Relaxed structures: TiNbCN

One point defect at a time was put into TiNbCN: N vacancy (next to 2 Nb and 4 Ti); Ti vacancy. The perfect cell has 32 atoms. Its lattice was held, and the atoms relaxed.

TiNbCN (P-1), relaxed in r2SCAN:
{"group": "P-1", "cell": {"a": 3.084, "b": 5.344, "c": 5.373, "alpha": 99.62, "beta": 106.68, "gamma": 90.0}, "sites": [["C", "2i", 0.2525, 0.7423, 0.505], ["N", "1a", 0, 0, 0], ["N", "1e", 0.5, 0.5, 0], ["Nb", "2i", 0.3699, 0.1251, 0.7397], ["Ti", "2i", 0.1294, 0.3784, 0.2592]]}

TiNbCN (P-1), relaxed in PBEsol:
{"group": "P-1", "cell": {"a": 3.064, "b": 5.307, "c": 5.332, "alpha": 80.37, "beta": 73.3, "gamma": 90.0}, "sites": [["C", "2i", 0.2526, 0.7422, 0.4947], ["N", "1a", 0, 0, 0], ["N", "1e", 0.5, 0.5, 0], ["Nb", "2i", 0.3708, 0.1259, 0.2585], ["Ti", "2i", 0.1285, 0.3778, 0.7423]]}

A neutral N vacancy (next to 2 Nb and 4 Ti) in TiNbCN (P-1), 32-atom cell, relaxed in r2SCAN:
{"group": "P-1", "cell": {"a": 6.916, "b": 6.921, "c": 8.161, "alpha": 65.15, "beta": 75.38, "gamma": 72.29}, "sites": [["C", "2i", 0.066, 0.9325, 0.6919], ["C", "2i", 0.1851, 0.8191, 0.0572], ["C", "2i", 0.3159, 0.683, 0.4424], ["C", "2i", 0.4344, 0.5725, 0.8047], ["N", "1c", 0, 0.5, 0], ["N", "2i", 0.126, 0.3731, 0.3753], ["N", "2i", 0.2492, 0.2505, 0.7507], ["N", "2i", 0.3766, 0.1239, 0.1268], ["Nb", "2i", 0.0345, 0.7232, 0.3389], ["Nb", "2i", 0.2086, 0.0294, 0.4034], ["Nb", "2i", 0.2887, 0.4728, 0.0906], ["Nb", "2i", 0.4687, 0.7734, 0.1602], ["Ti", "2i", 0.0915, 0.1553, 0.0325], ["Ti", "2i", 0.1628, 0.5978, 0.718], ["Ti", "2i", 0.334, 0.9011, 0.7941], ["Ti", "2i", 0.4015, 0.3607, 0.4668]]}

A neutral N vacancy (next to 2 Nb and 4 Ti) in TiNbCN (P-1), 32-atom cell, relaxed in PBEsol:
{"group": "P-1", "cell": {"a": 6.865, "b": 6.871, "c": 8.107, "alpha": 65.12, "beta": 75.39, "gamma": 72.34}, "sites": [["C", "2i", 0.0659, 0.9323, 0.692], ["C", "2i", 0.1852, 0.8191, 0.0572], ["C", "2i", 0.3159, 0.683, 0.4426], ["C", "2i", 0.4347, 0.5723, 0.8049], ["N", "1c", 0, 0.5, 0], ["N", "2i", 0.1262, 0.3732, 0.3751], ["N", "2i", 0.2492, 0.2503, 0.7507], ["N", "2i", 0.3771, 0.1237, 0.1268], ["Nb", "2i", 0.0331, 0.7223, 0.3397], ["Nb", "2i", 0.2092, 0.0299, 0.4033], ["Nb", "2i", 0.2871, 0.4718, 0.0912], ["Nb", "2i", 0.4692, 0.7747, 0.1602], ["Ti", "2i", 0.0925, 0.156, 0.0321], ["Ti", "2i", 0.1617, 0.597, 0.7178], ["Ti", "2i", 0.3345, 0.9016, 0.7937], ["Ti", "2i", 0.4011, 0.3601, 0.4671]]}

A neutral Ti vacancy in TiNbCN (P-1), 32-atom cell, relaxed in r2SCAN:
31
Lattice="4.2131 -1.5421 5.2635 5.1474 4.6263 0.0016 -0.9343 6.1684 5.262" pbc="T T T"
Nb 3.699 3.063 0.621
C 2.319 1.535 1.351
Ti 6.148 4.588 1.941
Ti 0.912 3.118 1.989
N 4.694 3.081 2.641
N 4.744 6.085 2.584
Ti 3.22 1.541 3.277
Ti 3.224 4.66 3.267
C 1.906 3.082 3.912
C 7.046 4.631 3.92
C 1.865 6.128 3.941
Nb 5.557 6.216 4.496
Nb 5.632 3.172 4.631
Nb 0.42 4.525 4.595
N 4.221 -1.533 5.262
N 4.22 1.546 5.255
N 4.2 4.625 5.267
N 4.226 7.702 5.358
Nb 2.81 6.177 5.855
Nb 2.729 3.032 5.996
Nb 7.907 4.684 5.994
C 6.528 3.081 6.61
C 1.389 4.619 6.603
C 6.511 6.174 6.57
Ti 5.234 4.679 7.282
Ti 5.216 7.675 7.319
N 3.807 3.165 7.86
N 3.748 6.175 7.903
Ti 2.346 4.565 8.546
C 6.08 7.756 9.219
Nb 4.806 6.156 9.831

A neutral Ti vacancy in TiNbCN (P-1), 32-atom cell, relaxed in PBEsol:
31
Lattice="4.1794 -1.5322 5.2259 5.1072 4.5967 0.0008 -0.9278 6.129 5.2251" pbc="T T T"
Nb 3.681 3.046 0.625
C 2.296 1.528 1.341
Ti 6.089 4.564 1.936
Ti 0.903 3.089 1.976
N 4.655 3.06 2.619
N 4.698 6.057 2.571
Ti 3.21 4.629 3.249
Ti 3.207 1.532 3.252
C 1.889 3.064 3.884
C 6.992 4.601 3.888
C 1.858 6.098 3.906
Nb 5.525 6.164 4.481
Nb 5.584 3.13 4.591
Nb 0.417 4.517 4.558
N 4.185 -1.521 5.224
N 4.185 1.535 5.215
N 4.168 4.596 5.234
N 4.193 7.652 5.306
Nb 2.784 6.136 5.828
Nb 2.723 3.024 5.947
Nb 7.854 4.641 5.94
C 6.466 6.135 6.535
C 6.473 3.062 6.567
C 1.373 4.59 6.559
Ti 5.178 4.644 7.22
Ti 5.164 7.633 7.253
N 3.77 3.135 7.81
N 3.718 6.135 7.843
Ti 2.323 4.548 8.488
C 6.043 7.693 9.143
Nb 4.746 6.121 9.763
